Relaxed structures: TiNiGe

Films of TiNiGe with (001) faces were cut to different thicknesses. Each has the bulk's composition, and bare surfaces. Indices refer to the conventional cell of the ordered crystal (Pnma). The in-plane lattice was held at the bulk's, and all atoms relaxed.

The (001) surface of TiNiGe (Pnma), 3.5 Å film, relaxed in PBEsol (Quantum ESPRESSO):
6
Lattice="6.1735 0 0 0 3.706 0 0 0 15.6446" pbc="T T F"
Ge 4.404 2.779 6.669
Ti 0.179 0.926 6.882
Ni 2.201 2.779 7.7
Ni 3.972 0.926 7.945
Ti 5.995 2.779 8.762
Ge 1.769 0.926 8.975

The (001) surface of TiNiGe (Pnma), 7.1 Å film, relaxed in PBEsol (Quantum ESPRESSO):
12
Lattice="6.1735 0 0 0 3.706 0 0 0 19.1811" pbc="T T F"
Ge 4.433 2.779 6.739
Ti 0.129 0.926 6.757
Ni 2.176 2.779 7.478
Ni 4.032 0.926 8.167
Ge 1.71 0.926 8.787
Ti 6.04 2.779 8.995
Ti 2.953 2.779 10.186
Ge 4.797 0.926 10.395
Ni 0.945 0.926 11.014
Ni 5.263 2.779 11.703
Ti 3.216 0.926 12.424
Ge 1.347 2.779 12.442

The (001) surface of TiNiGe (Pnma), 10.6 Å film, relaxed in PBEsol (Quantum ESPRESSO):
18
Lattice="6.1735 0 0 0 3.706 0 0 0 22.7177" pbc="T T F"
Ti 0.107 0.926 6.73
Ge 4.454 2.779 6.759
Ni 2.178 2.779 7.474
Ni 4.002 0.926 8.188
Ge 1.652 0.926 8.748
Ti 5.978 2.779 9.067
Ti 2.954 2.779 10.083
Ge 4.694 0.926 10.471
Ni 0.854 0.926 10.955
Ni 5.319 2.779 11.763
Ge 1.479 2.779 12.246
Ti 3.22 0.926 12.635
Ti 0.195 0.926 13.651
Ge 4.522 2.779 13.97
Ni 2.172 2.779 14.529
Ni 3.995 0.926 15.244
Ge 1.719 0.926 15.958
Ti 6.066 2.779 15.988

The (001) surface of TiNiGe (Pnma), 14.1 Å film, relaxed in PBEsol (Quantum ESPRESSO):
24
Lattice="6.1735 0 0 0 3.706 0 0 0 26.2543" pbc="T T F"
Ti 0.111 0.926 6.728
Ge 4.475 2.779 6.769
Ni 2.193 2.779 7.475
Ni 4.008 0.926 8.192
Ge 1.655 0.926 8.742
Ti 5.988 2.779 9.077
Ti 2.963 2.779 10.068
Ge 4.696 0.926 10.475
Ni 0.863 0.926 10.947
Ni 5.328 2.779 11.769
Ge 1.502 2.779 12.227
Ti 3.258 0.926 12.66
Ti 0.172 0.926 13.594
Ge 4.588 2.779 14.027
Ni 2.241 2.779 14.486
Ni 3.95 0.926 15.307
Ge 1.61 0.926 15.78
Ti 6.05 2.779 16.186
Ti 2.902 2.779 17.178
Ge 4.742 0.926 17.513
Ni 0.921 0.926 18.062
Ni 5.28 2.779 18.779
Ti 3.198 0.926 19.526
Ge 1.388 2.779 19.485
